Relaxed structures: WO3

The amount of Bi in WO3 was varied, by putting it in place of one W atom in cells of 32 and 16 atoms. In each cell the atoms and the lattice relaxed.

WO3 (P-421m), relaxed in PBEsol (VASP):
{"group": "P-42_1m", "cell": {"a": 7.599, "c": 3.866}, "sites": [["O", "4e", 0.2454, 0.2546, 0.5111], ["O", "8f", 0.0053, 0.7493, 0.0034], ["W", "4e", 0.2332, 0.2668, 0.0492]]}

Bi substituting for W in WO3 (P-421m), 12.5% Bi, relaxed in PBEsol (VASP):
32
Lattice="0.0018 -0.0018 7.7994 0.0025 -7.6697 3.9015 7.6697 -0.0025 3.9015" pbc="T T T"
W 2.047 -1.853 3.713
Bi 1.877 -5.71 3.939
O 0.007 -1.88 3.905
O 3.868 -1.871 3.88
O 5.705 -0.034 3.88
O 1.871 -3.678 3.97
W 5.87 -2.036 4.09
O 1.951 -1.869 5.827
O 5.772 -1.938 5.875
O 1.889 -5.723 5.986
W 5.689 -5.883 7.615
W 2.044 -1.904 7.612
O 1.896 -7.644 7.82
W 1.878 -5.712 7.833
O 3.81 -5.73 7.82
O 1.897 -3.798 7.817
O 5.716 -3.843 7.807
O 0.013 -1.933 7.805
O 3.864 -1.922 7.779
O 5.756 -0.031 7.779
O 7.514 -5.707 7.872
O 1.87 -0.082 7.868
W 5.871 -2.037 7.99
O 5.705 -5.787 9.729
O 1.887 -5.721 9.687
O 1.952 -1.893 9.726
O 5.773 -1.939 9.778
W 5.74 -5.88 11.514
O 7.634 -5.733 11.718
O 5.769 -3.849 11.707
O 3.918 -5.706 11.769
O 5.729 -5.789 13.627

Bi substituting for W in WO3 (P-421m), 12.5% Bi, relaxed in r2SCAN (VASP):
32
Lattice="0.0022 -0.0022 7.8209 0.0018 -7.6673 3.9127 7.6673 -0.0018 3.9127" pbc="T T T"
W 2.058 -1.846 3.708
O 0.007 -1.879 3.919
O 3.871 -1.872 3.888
O 5.705 -0.039 3.888
Bi 1.866 -5.699 3.952
O 1.869 -3.672 3.981
W 5.88 -2.047 4.12
O 1.955 -1.862 5.847
O 5.773 -1.941 5.891
O 1.885 -5.718 6.003
W 5.68 -5.893 7.621
W 2.055 -1.889 7.62
O 1.896 -7.641 7.841
O 3.808 -5.729 7.841
O 1.898 -3.792 7.841
O 5.713 -3.842 7.831
O 0.018 -1.937 7.832
O 3.865 -1.915 7.8
O 5.748 -0.032 7.8
W 1.862 -5.695 7.857
O 7.507 -5.704 7.894
O 1.869 -0.073 7.887
W 5.88 -2.047 8.031
O 1.885 -5.718 9.716
O 5.697 -5.79 9.76
O 1.958 -1.889 9.755
O 5.777 -1.944 9.805
W 5.723 -5.89 11.533
O 5.771 -3.852 11.745
O 3.907 -5.704 11.8
O 7.627 -5.732 11.754
O 5.724 -5.793 13.667

Bi substituting for W in WO3 (P-421m), 25% Bi, spin-polarized, relaxed in PBEsol (VASP):
16
Lattice="-0.001 0.001 3.8765 -0.0399 -7.7927 -0.0019 7.7927 0.0399 -0.0019" pbc="T T T"
O 5.756 -7.76 0.036
O 5.81 -3.82 0.017
O 3.884 -1.88 0.038
O 7.736 -1.894 0.017
W 5.77 -5.944 0.156
W 2.068 -1.894 0.157
O 2.27 -6.186 1.864
O 5.806 -1.889 1.943
O 5.772 -5.822 1.961
O 1.946 -1.896 1.963
Bi 1.861 -5.777 3.799
O 3.96 -5.662 3.819
O 7.607 -5.713 3.813
O 1.836 -3.731 3.815
W 5.94 -2.024 3.761
O 1.785 -0.084 3.821
